Relaxed structures: Li2PtGa

Biaxial strain was applied to Li2PtGa in the (110) plane. Positive strain is tensile. The atoms and the rest of the lattice relaxed, so that the only stress is the imposed one.

Li2PtGa (F-43m), -3% biaxial strain in the (110) plane, relaxed in PBEsol (GPAW):
{"group": "Imm2", "cell": {"a": 4.126, "b": 4.34, "c": 5.835}, "sites": [["Ga", "2b", 0, 0.5, 0.7523], ["Li", "2a", 0, 0, 0.5034], ["Li", "2b", 0, 0.5, 0.2461], ["Pt", "2a", 0, 0, 0.9982]]}

Li2PtGa (F-43m), -1.5% biaxial strain in the (110) plane, relaxed in PBEsol (GPAW):
{"group": "Imm2", "cell": {"a": 4.19, "b": 4.298, "c": 5.925}, "sites": [["Ga", "2b", 0, 0.5, 0.751], ["Li", "2a", 0, 0, 0.5016], ["Li", "2b", 0, 0.5, 0.2482], ["Pt", "2a", 0, 0, 0.9992]]}

Li2PtGa (F-43m), +1.5% biaxial strain in the (110) plane, relaxed in PBEsol (GPAW):
{"group": "Imm2", "cell": {"a": 4.206, "b": 4.317, "c": 6.106}, "sites": [["Ga", "2b", 0, 0.5, 0.2495], ["Li", "2a", 0, 0, 0.4985], ["Li", "2b", 0, 0.5, 0.7516], ["Pt", "2a", 0, 0, 0.0004]]}

Li2PtGa (F-43m), +3% biaxial strain in the (110) plane, relaxed in PBEsol (GPAW):
{"group": "Imm2", "cell": {"a": 4.159, "b": 4.381, "c": 6.196}, "sites": [["Ga", "2b", 0, 0.5, 0.7508], ["Li", "2a", 0, 0, 0.5027], ["Li", "2b", 0, 0.5, 0.2471], ["Pt", "2a", 0, 0, 0.9994]]}

Li2PtGa (F-43m), +3% biaxial strain in the (110) plane, other dimensions held, relaxed in PBEsol (GPAW):
{"group": "Imm2", "cell": {"a": 4.254, "b": 4.381, "c": 6.196}, "sites": [["Ga", "2b", 0, 0.5, 0.7501], ["Li", "2a", 0, 0, 0.5013], ["Li", "2b", 0, 0.5, 0.2485], ["Pt", "2a", 0, 0, 0]]}
